Relaxed structures from a DFT study of GaAs (F-43m) with Bi on 1.56% of the As sites (3.4×10²⁰ cm⁻³); periodic array of neutral dopants, at the undoped r2SCAN lattice

They can include metastable forms, forms that only their symmetry keeps from distorting, and reference structures, such as a clean host or a free molecule. Many lattices were held, and may come from another functional.

A doped cell (63 As, 1 Bi and 64 Ga atoms), relaxed in r2SCAN on the undoped crystal's lattice:
128
Lattice="0 11.336 11.336 11.336 0 11.336 11.336 11.336 0" pbc="T T T"
Ga 5.669 5.667 0.001
As 1.449 1.416 1.385
As 4.251 4.253 1.415
As 7.083 7.085 1.415
As 9.919 9.887 1.385
Ga 2.839 0.003 2.837
Ga 5.669 2.837 2.831
Ga 2.851 5.685 2.835
Ga 8.499 5.667 2.831
Ga 5.651 8.485 2.835
Ga 11.333 8.497 2.837
As 4.256 1.417 4.251
As 1.449 4.283 4.252
As 7.085 4.251 4.251
As 4.251 7.085 4.258
As 9.919 7.08 4.251
As 7.053 9.887 4.252
As 12.785 9.887 4.25
Bi 9.919 12.753 4.251
Ga 2.839 2.831 5.665
Ga 8.503 2.833 5.667
Ga 5.67 5.666 5.669
Ga 11.339 5.667 5.671
Ga 2.832 8.504 5.669
Ga 8.505 8.497 5.665
Ga 17.004 11.333 5.671
Ga 11.44 11.232 5.772
As 7.085 1.417 7.085
As 4.251 4.251 7.085
As 9.919 4.251 7.085
As 1.417 7.085 7.085
As 7.085 7.085 7.085
As 12.755 7.085 7.087
As 4.251 9.919 7.085
As 9.918 9.887 7.117
As 15.587 9.917 7.087
As 7.053 12.752 7.117
As 12.785 12.753 7.117
As 9.919 15.619 7.117
Ga 5.67 2.835 8.5
Ga 11.339 2.837 8.501
Ga 2.834 5.668 8.502
Ga 8.501 5.666 8.5
Ga 14.169 5.667 8.501
Ga 0.001 8.504 8.5
Ga 5.668 8.502 8.502
Ga 11.335 8.485 8.519
Ga 17.005 8.503 8.501
Ga 2.832 11.335 8.5
Ga 8.505 11.339 8.507
Ga 14.187 11.337 8.519
Ga 19.835 11.333 8.501
Ga 5.651 14.169 8.519
Ga 11.333 14.167 8.507
Ga 8.503 17.021 8.519
As 9.919 1.417 9.914
As 7.085 4.251 9.919
As 12.755 4.253 9.919
As 4.251 7.085 9.919
As 9.912 7.085 9.919
As 15.587 7.085 9.919
As 1.417 9.919 9.919
As 7.085 9.919 9.919
As 12.755 9.917 9.919
As 18.419 9.917 9.919
As 4.251 12.746 9.919
As 9.919 12.753 9.924
As 15.587 12.76 9.919
As 7.083 15.589 9.919
As 12.753 15.587 9.919
As 9.926 18.421 9.919
Ga 11.333 0.003 11.331
Ga 8.505 2.831 11.331
Ga 5.668 5.668 11.336
Ga 11.335 5.685 11.319
Ga 2.834 8.502 11.336
Ga 8.501 8.504 11.338
Ga 14.169 8.503 11.337
Ga 5.67 11.335 11.338
Ga 11.339 11.333 11.337
Ga 16.987 11.337 11.319
Ga 2.851 14.169 11.319
Ga 8.499 14.173 11.337
Ga 14.168 14.171 11.338
Ga 11.337 17.002 11.338
Ga 8.503 19.821 11.319
As 9.918 4.283 12.721
As 18.389 12.753 12.721
As 7.085 7.085 12.753
As 12.755 7.085 12.751
As 4.251 9.919 12.753
As 9.919 9.919 12.753
As 15.587 9.917 12.751
As 7.085 12.753 12.753
As 12.753 12.753 12.753
As 9.919 15.587 12.753
As 15.587 15.587 12.753
As 12.753 18.421 12.753
Ga 11.44 2.938 14.066
Ga 19.734 11.232 14.066
Ga 8.505 5.673 14.173
Ga 5.67 8.504 14.169
Ga 11.339 8.503 14.167
Ga 8.503 11.337 14.171
Ga 14.169 11.333 14.167
Ga 11.335 14.169 14.171
Ga 16.999 14.167 14.173
Ga 14.168 17.002 14.169
As 9.919 7.09 15.587
As 7.085 9.919 15.587
As 12.753 9.919 15.587
As 9.919 12.753 15.587
As 15.582 12.753 15.587
As 12.753 15.587 15.587
As 18.389 15.619 15.586
As 15.587 18.421 15.58
Ga 11.333 5.673 17.001
Ga 11.335 11.337 17.003
Ga 16.999 11.339 17.001
Ga 14.169 14.173 17.007
Ga 16.987 17.021 17.003
Ga 14.187 19.821 17.003
Ga 19.835 19.838 17.007
Ga 19.734 14.274 17.108
As 9.919 9.919 18.421
As 12.753 12.753 18.421
As 15.587 15.589 18.423
As 18.419 18.421 18.423
